Relaxed structures: CaZnFe4O8

In CaZnFe4O8, every Zn atom was replaced by Mg, Cu, Cd or Hg. Each began in the structure of CaZnFe4O8, and the atoms and the lattice relaxed within its symmetry.

CaCdFe4O8 (R3m), held on the lattice of CaZnFe4O8, spin-polarized, relaxed in PBE (VASP):
{"group": "R3m", "cell": {"a": 5.945, "c": 15.482}, "sites": [["Ca", "3a", 0, 0, 0.6264], ["Cd", "3a", 0, 0, 0.999], ["Fe", "3a", 0, 0, 0.2437], ["Fe", "9b", 0.0049, 0.5024, 0.1256], ["O", "3a", 0, 0, 0.3675], ["O", "3a", 0, 0, 0.8645], ["O", "9b", 0.0327, 0.5164, 0.3957], ["O", "9b", 0.1705, 0.341, 0.195]]}
